Sn2TaNbO7 (Cm)

This crystal was built from Sn2Nb2O7 (C2/m) by replacing 50% of the Nb by Ta in an ordered pattern.

Method
The geometry is from r2SCAN (our DFT code, 500 eV cutoff) under symmetry constraints. Single-point runs followed with the hybrid HSE06 (VASP). Values from PBEsol (our DFT code) follow a separate relaxation.

Computing times, on virtual CPUs of a shared Intel Xeon server
Method | k-points | One run
r2SCAN (our DFT code) | 5×5×5 | 2.5 min on 1 CPU
PBEsol (our DFT code) | 5×5×5 | 97 s on 1 CPU
r2SCAN (our DFT code, second run) | 5×5×5 | 3.5 min on 2 CPUs
HSE06 (VASP) | 3×3×3 | not given
DD-RSH-CAM+SOC (our DFT code) | 3×3×3 | 11 min on 2 CPUs
One run is the wall time to compute the 11-atom cell from scratch, at fixed geometry with those k-points, plus any analysis of its bands, orbitals and charges, which differs between methods. One run of DD-RSH-CAM+SOC (our DFT code) leaves out the run for its permittivity.

A static permittivity above about 25 can be sensitive to the pseudopotential for Ta. Programs then differ by 10 to 40%, and two that agree can share an error.

Properties
Property | r2SCAN | HSE06 | PBEsol
Band gap (eV) | 1.96 | 2.54 | 1.53
Formation energy (eV/atom) | −2.320 | n/a | −2.200
Volume per atom (Å³) | 14.14 | n/a | 13.82
Mean static permittivity | 34.6 | n/a | 40.8
Bulk modulus (GPa) | n/a | n/a | 81
Harmonic-mean electron mass (m_e) | 1.182 | n/a | 1.194

In r2SCAN the gap is indirect; the valence edge is mainly Sn s and O p; the conduction edge is mainly Nb d and Ta d.

Stability
At 0 K, r2SCAN finds no imaginary vibration at the zone centre.

Structure
data_Sn2TaNbO7
_symmetry_space_group_name_H-M 'Cm'
_symmetry_Int_Tables_number 8
_cell_length_a 8.096
_cell_length_b 7.027
_cell_length_c 5.48
_cell_angle_alpha 90
_cell_angle_beta 93.85
_cell_angle_gamma 90
loop_
_atom_site_label
_atom_site_fract_x
_atom_site_fract_y
_atom_site_fract_z
O1 0.0025 0 0.4937
O2 0.3891 0 0.8001
O3 0.6128 0 0.2035
O4 0.2013 0.3031 0.6916
O5 0.3066 0.1886 0.2953
Ta1 0.241 0 0.511
Nb1 0.7602 0 0.4931
Sn1 0.4893 0.2397 0.0125